Crystal record: W2AgRh (Pmm2)

W2AgRh was built from W2IrRh (Pmm2) by replacing Ir by Ag.

Our DFT code relaxed the cell in r2SCAN, with our DFT code's soft PAW datasets, plane waves to 500 eV, Gaussian smearing of 0.1 eV. A copy was also relaxed with the hybrid HSE06 (our DFT code).

Computing times, on virtual CPUs of a shared AMD EPYC server
Method | k-points | One run
r2SCAN (our DFT code) | 14×8×8 | 85 s on 1 CPU
mBEEF (VASP) | 14×8×8 | not given
r2SCAN+SOC (our DFT code) | 14×8×8 | 2.8 min on 6 CPUs
HSE06 (our DFT code) | 11×7×7 | 53 s on 4 CPUs
HSE12 (our DFT code) | 11×7×7 | 75 s on 4 CPUs
PBEsol+DMFT (w2dynamics) | 18×10×10 | not given
One run is the wall time to compute the 4-atom cell from scratch, at fixed geometry with those k-points, plus any analysis of its bands, orbitals and charges, which differs between methods. DMFT's k-points and times are for primitive cells, which can have fewer atoms, and one run covers its bands and all the iterations of its loop.

The plasma energy is the unscreened one, from the bands' slopes on the Fermi surface, which was sampled on a fine grid of its own, and not on the k-mesh. It is not the plasmon's energy, which is shifted by transitions between bands. Among metals that have been measured, Drude fits to optical data mostly come within 10% of such values for simple and noble metals. They are up to about 40% lower for transition metals and their compounds, and lower still for strongly correlated ones. The mean over directions is a root mean square. Spin-orbit coupling can matter with W: in tests on metals with 5d elements, it lowered the plasma energy by 5% typically and 17% at most. The resistivity is only the part that phonons cause in a perfect, ordered crystal, by the Boltzmann equation with harmonic phonons and no thermal expansion. In tests, half of 74 compounds measured 1.1 to 2 times r2SCAN's value, or 1.2 to 2.1 times PBEsol's, in part from their defects. A quarter measured more, carbides often several times as much, and a few about a third less than was computed. Spin-orbit coupling is left out, and can matter with W: in tests with Ta, W, Re, Ir and Pt, leaving it out put the resistivity 4 to 36% low. The mean over directions is the inverse of the mean conductivity, and is near a polycrystal's value. HSE06 tends to make a metal's bands too wide and its moments too large, so a GGA is often nearer to measurement.

{"space_group": "Pmm2 (No. 25)", "abc_angstrom": [2.745, 4.489, 4.968], "angles": [90, 90, 90], "sites": [["Rh", "1c", 0.5, 0, 0.5104], ["W", "1a", 0, 0, 0.0161], ["W", "1b", 0, 0.5, 0.3308], ["Ag", "1d", 0.5, 0.5, 0.8252]]}

At 0 K, r2SCAN finds no imaginary vibration in a supercell of 180 atoms. In r2SCAN it is unstable against its elements.

Formation energy (eV/atom): r2SCAN gives 0.346, HSE06 gives 0.367
Volume per atom (Å³): r2SCAN gives 15.31, HSE06 gives 15.18
Resistivity from phonons at 300 K (mean over directions), in μΩ cm: r2SCAN gives 27.5
Drude plasma energy (mean over directions), in eV: r2SCAN gives 4.95

It has no band gap in r2SCAN, and the states at the Fermi level are mainly W d. It has none in HSE06 or HSE12 either. Dynamical mean-field theory (PBEsol+DMFT in w2dynamics; U = 4.5 eV and J = 0.67 eV on Rh d) describes the paramagnet at 600 K. Such results depend on U and J. The paramagnet is a Fermi liquid. It has a mass enhancement of 1.0 and no large unscreened d moment.